Relaxed structures: ZrMoSeTe3

One point defect at a time was put into ZrMoSeTe3: Zr vacancy; Zr-on-Mo antisite. The perfect cell has 24 atoms. Its lattice was held, and the atoms relaxed.

ZrMoSeTe3 (P3m1), relaxed in r2SCAN+rVV10 (our DFT code):
{"group": "P3m1", "cell": {"a": 3.677, "c": 13.832}, "sites": [["Mo", "1c", "2/3", "1/3", 0.755], ["Se", "1c", "2/3", "1/3", 0.1198], ["Te", "1b", "1/3", "2/3", 0.6287], ["Te", "1b", "1/3", "2/3", 0.8812], ["Te", "1c", "2/3", "1/3", 0.3791], ["Zr", "1b", "1/3", "2/3", 0.2362]]}

ZrMoSeTe3 (P3m1), relaxed in rVV10 (our DFT code):
{"group": "P3m1", "cell": {"a": 3.726, "c": 13.788}, "sites": [["Mo", "1b", "1/3", "2/3", 0.2453], ["Se", "1b", "1/3", "2/3", 0.882], ["Te", "1a", 0, 0, 0.1163], ["Te", "1a", 0, 0, 0.3742], ["Te", "1b", "1/3", "2/3", 0.6184], ["Zr", "1a", 0, 0, 0.7638]]}

ZrMoSeTe3 (P3m1), relaxed in LDA (CP2K):
{"group": "P3m1", "cell": {"a": 3.622, "c": 13.462}, "sites": [["Mo", "1c", "2/3", "1/3", 0.7542], ["Se", "1c", "2/3", "1/3", 0.1176], ["Te", "1b", "1/3", "2/3", 0.6242], ["Te", "1b", "1/3", "2/3", 0.8845], ["Te", "1c", "2/3", "1/3", 0.383], ["Zr", "1b", "1/3", "2/3", 0.2365]]}

A neutral Zr vacancy in ZrMoSeTe3 (P3m1), 24-atom cell, relaxed in r2SCAN+rVV10 (our DFT code):
23
Lattice="7.3548 0 0 -3.6774 6.3694 0 0 0 13.8317" pbc="T T T"
Se 3.735 2.082 1.481
Se -0.056 2.194 1.493
Se 1.738 5.3 1.486
Se -2.194 5.503 2.347
Zr 1.846 3.17 2.933
Zr -1.77 3.105 3.124
Zr 0.096 6.336 3.119
Te 0.029 1.996 5.092
Te 3.645 2.13 5.084
Te 1.971 5.339 5.079
Te -0.602 4.6 5.793
Te 7.267 0.047 8.714
Te 3.587 0.076 8.744
Te 1.746 3.234 8.714
Te 5.402 3.22 8.742
Mo -0.092 2.17 10.461
Mo 3.568 2.183 10.478
Mo -1.933 5.359 10.458
Mo 1.749 5.357 10.461
Te 3.577 0.047 12.212
Te 7.265 0.048 12.213
Te 1.734 3.24 12.212
Te 5.422 3.243 12.213

A neutral Zr vacancy in ZrMoSeTe3 (P3m1), 24-atom cell, relaxed in rVV10 (our DFT code):
23
Lattice="7.4524 0 0 -3.7262 6.454 0 0 0 13.7881" pbc="T T T"
Se 3.796 2.104 1.458
Se -0.039 2.201 1.465
Se 1.793 5.375 1.463
Se -2.198 5.564 2.299
Zr 1.881 3.209 2.919
Zr -1.774 3.143 3.114
Zr 0.111 6.408 3.112
Te 0.048 1.99 5.091
Te 3.703 2.156 5.103
Te 2.027 5.409 5.086
Te -0.632 4.666 5.773
Te 7.351 0.054 8.649
Te 3.618 0.086 8.686
Te 1.759 3.282 8.651
Te 5.456 3.271 8.685
Mo -0.105 2.205 10.428
Mo 3.6 2.22 10.45
Mo -1.975 5.438 10.43
Mo 1.759 5.435 10.428
Te 3.611 0.052 12.213
Te 7.347 0.056 12.214
Te 1.743 3.291 12.21
Te 5.482 3.293 12.214

A neutral Zr-on-Mo antisite in ZrMoSeTe3 (P3m1), 24-atom cell, relaxed in r2SCAN+rVV10 (our DFT code):
{"group": "P3m1", "cell": {"a": 7.355, "c": 13.832}, "sites": [["Mo", "3d", 0.5103, 0.0207, 0.7536], ["Se", "1a", 0, 0, 0.1205], ["Se", "3d", 0.0009, 0.5004, 0.1207], ["Te", "1a", 0, 0, 0.3794], ["Te", "1b", "1/3", "2/3", 0.635], ["Te", "1b", "1/3", "2/3", 0.8734], ["Te", "3d", 0.3421, 0.171, 0.6213], ["Te", "3d", 0.3446, 0.1723, 0.8878], ["Te", "3d", 0.5, 0, 0.3798], ["Zr", "1a", 0, 0, 0.7548], ["Zr", "1b", "1/3", "2/3", 0.2368], ["Zr", "3d", 0.3334, 0.1667, 0.2367]]}

A neutral Zr-on-Mo antisite in ZrMoSeTe3 (P3m1), 24-atom cell, relaxed in rVV10 (our DFT code):
{"group": "P3m1", "cell": {"a": 7.452, "c": 13.788}, "sites": [["Mo", "3d", 0.5103, 0.0205, 0.7541], ["Se", "1a", 0, 0, 0.1182], ["Se", "3d", 0.0008, 0.5004, 0.1182], ["Te", "1a", 0, 0, 0.3813], ["Te", "1b", "1/3", "2/3", 0.6332], ["Te", "1b", "1/3", "2/3", 0.8762], ["Te", "3d", 0.0005, 0.5003, 0.3815], ["Te", "3d", 0.3416, 0.1708, 0.6191], ["Te", "3d", 0.3437, 0.1719, 0.8907], ["Zr", "1a", 0, 0, 0.7553], ["Zr", "1b", "1/3", "2/3", 0.2356], ["Zr", "3d", 0.3334, 0.1667, 0.2363]]}

A neutral Zr-on-Mo antisite in ZrMoSeTe3 (P3m1), 24-atom cell, relaxed in LDA (CP2K):
{"group": "P3m1", "cell": {"a": 7.244, "c": 13.462}, "sites": [["Mo", "3d", 0.5138, 0.0276, 0.7541], ["Se", "1a", 0, 0, 0.1178], ["Se", "3d", 0.0006, 0.5003, 0.1174], ["Te", "1a", 0, 0, 0.3823], ["Te", "1b", "1/3", "2/3", 0.6345], ["Te", "1b", "1/3", "2/3", 0.875], ["Te", "3d", 0.0008, 0.5004, 0.3825], ["Te", "3d", 0.3403, 0.1701, 0.6169], ["Te", "3d", 0.3427, 0.1713, 0.8929], ["Zr", "1a", 0, 0, 0.7553], ["Zr", "1b", "1/3", "2/3", 0.2351], ["Zr", "3d", 0.3335, 0.1667, 0.2363]]}
